Relaxed structures: Mg3TaPd4

In Mg3TaPd4, one Ta atom in 4 was replaced by V, Nb or Hf. All runs used one cell of 32 atoms, in which the atoms and the lattice relaxed.

V substituting for Ta in Mg3TaPd4 (P4/mmm), 1 in 4, spin-polarized, relaxed in r2SCAN:
{"group": "I4/mmm", "cell": {"a": 5.926, "c": 28.612}, "sites": [["Mg", "4d", 0, 0.5, 0.25], ["Mg", "4e", 0, 0, 0.1282], ["Mg", "4e", 0, 0, 0.2496], ["Mg", "4e", 0, 0, 0.3737], ["Mg", "8g", 0, 0.5, 0.1276], ["Pd", "16m", 0.2472, 0.2472, 0.0638], ["Pd", "16m", 0.2489, 0.2489, 0.3112], ["Ta", "2b", 0, 0, 0.5], ["Ta", "4c", 0, 0.5, 0], ["V", "2a", 0, 0, 0]]}

V substituting for Ta in Mg3TaPd4 (P4/mmm), 1 in 4, spin-polarized, relaxed in PBEsol:
{"group": "I4/mmm", "cell": {"a": 5.843, "c": 28.91}, "sites": [["Mg", "4d", 0, 0.5, 0.25], ["Mg", "4e", 0, 0, 0.1279], ["Mg", "4e", 0, 0, 0.2495], ["Mg", "4e", 0, 0, 0.3741], ["Mg", "8g", 0, 0.5, 0.1272], ["Pd", "16m", 0.2468, 0.2468, 0.0633], ["Pd", "16m", 0.2489, 0.2489, 0.3114], ["Ta", "2b", 0, 0, 0.5], ["Ta", "4c", 0, 0.5, 0], ["V", "2a", 0, 0, 0]]}

Nb substituting for Ta in Mg3TaPd4 (P4/mmm), 1 in 4, relaxed in r2SCAN:
{"group": "I4/mmm", "cell": {"a": 5.907, "c": 28.865}, "sites": [["Mg", "4d", 0, 0.5, 0.25], ["Mg", "4e", 0, 0, 0.1279], ["Mg", "4e", 0, 0, 0.2501], ["Mg", "4e", 0, 0, 0.3717], ["Mg", "8g", 0, 0.5, 0.1281], ["Nb", "2a", 0, 0, 0], ["Pd", "16m", 0.2491, 0.2491, 0.4346], ["Pd", "16m", 0.2498, 0.2498, 0.1891], ["Ta", "2b", 0, 0, 0.5], ["Ta", "4c", 0, 0.5, 0]]}

Nb substituting for Ta in Mg3TaPd4 (P4/mmm), 1 in 4, relaxed in PBEsol:
{"group": "I4/mmm", "cell": {"a": 5.862, "c": 28.948}, "sites": [["Mg", "4d", 0, 0.5, 0.25], ["Mg", "4e", 0, 0, 0.1276], ["Mg", "4e", 0, 0, 0.2501], ["Mg", "4e", 0, 0, 0.3721], ["Mg", "8g", 0, 0.5, 0.1278], ["Nb", "2a", 0, 0, 0], ["Pd", "16m", 0.2493, 0.2493, 0.4354], ["Pd", "16m", 0.2498, 0.2498, 0.1889], ["Ta", "2b", 0, 0, 0.5], ["Ta", "4c", 0, 0.5, 0]]}

Hf substituting for Ta in Mg3TaPd4 (P4/mmm), 1 in 4, relaxed in r2SCAN:
{"group": "I4/mmm", "cell": {"a": 5.955, "c": 28.59}, "sites": [["Hf", "2a", 0, 0, 0], ["Mg", "4d", 0, 0.5, 0.25], ["Mg", "4e", 0, 0, 0.1279], ["Mg", "4e", 0, 0, 0.2503], ["Mg", "4e", 0, 0, 0.3712], ["Mg", "8g", 0, 0.5, 0.1284], ["Pd", "16m", 0.2479, 0.2479, 0.4342], ["Pd", "16m", 0.2494, 0.2494, 0.1892], ["Ta", "2b", 0, 0, 0.5], ["Ta", "4c", 0, 0.5, 0]]}

Hf substituting for Ta in Mg3TaPd4 (P4/mmm), 1 in 4, relaxed in PBEsol:
{"group": "I4/mmm", "cell": {"a": 5.905, "c": 28.701}, "sites": [["Hf", "2a", 0, 0, 0], ["Mg", "4d", 0, 0.5, 0.25], ["Mg", "4e", 0, 0, 0.1276], ["Mg", "4e", 0, 0, 0.2503], ["Mg", "4e", 0, 0, 0.3714], ["Mg", "8g", 0, 0.5, 0.1281], ["Pd", "16m", 0.2478, 0.2478, 0.4348], ["Pd", "16m", 0.2493, 0.2493, 0.189], ["Ta", "2b", 0, 0, 0.5], ["Ta", "4c", 0, 0.5, 0]]}
